Relaxed structures: InAlGa2O6

In InAlGa2O6, every In atom was replaced by Sc or La. Each began in the structure of InAlGa2O6, and the atoms and the lattice relaxed within its symmetry.

LaAlGa2O6 (R3), held on the lattice of InAlGa2O6, relaxed in PBEsol (Quantum ESPRESSO):
{"group": "R3", "cell": {"a": 5.074, "c": 13.623}, "sites": [["Al", "3a", 0, 0, 0.154], ["Ga", "3a", 0, 0, 0.3591], ["Ga", "3a", 0, 0, 0.8421], ["La", "3a", 0, 0, 0.6091], ["O", "9b", 0.0076, 0.6733, 0.4273], ["O", "9b", 0.1168, 0.3555, 0.9179]]}
